Relaxed structures: Ga4AlAs5

One point defect at a time was put into Ga4AlAs5: Al vacancy; As vacancy (next to 4 Ga). The perfect cell has 40 atoms. Its lattice was held, and the atoms relaxed.

A neutral Al vacancy in Ga4AlAs5 (I-4), 40-atom cell, relaxed in PBEsol (GPAW):
{"group": "I-4", "cell": {"a": 12.721, "c": 11.378}, "sites": [["Al", "2a", 0, 0, 0], ["Al", "2c", 0, 0.5, 0.25], ["Al", "2d", 0, 0.5, 0.75], ["As", "8g", 0.0439, 0.1298, 0.39], ["As", "8g", 0.0482, 0.6511, 0.625], ["As", "8g", 0.0493, 0.1505, 0.8739], ["As", "8g", 0.053, 0.6506, 0.1261], ["As", "8g", 0.2486, 0.7488, 0.3734], ["Ga", "8g", 0.094, 0.8027, 0.255], ["Ga", "8g", 0.099, 0.3015, 0.9996], ["Ga", "8g", 0.0999, 0.292, 0.4966], ["Ga", "8g", 0.1019, 0.806, 0.7443]]}

A neutral As vacancy (next to 4 Ga) in Ga4AlAs5 (I-4), 40-atom cell, relaxed in PBEsol (GPAW):
{"group": "I-4", "cell": {"a": 12.721, "c": 11.378}, "sites": [["Al", "8g", 0.2473, 0.25, 0.3726], ["As", "2b", 0, 0, 0.5], ["As", "2c", 0, 0.5, 0.25], ["As", "2d", 0, 0.5, 0.75], ["As", "8g", 0.0979, 0.3015, 0.4994], ["As", "8g", 0.0985, 0.8026, 0.7541], ["As", "8g", 0.0995, 0.8033, 0.2467], ["As", "8g", 0.1012, 0.2923, 0.001], ["Ga", "8g", 0.0437, 0.1309, 0.1138], ["Ga", "8g", 0.0473, 0.6505, 0.8762], ["Ga", "8g", 0.0495, 0.1512, 0.6247], ["Ga", "8g", 0.0533, 0.6505, 0.373]]}
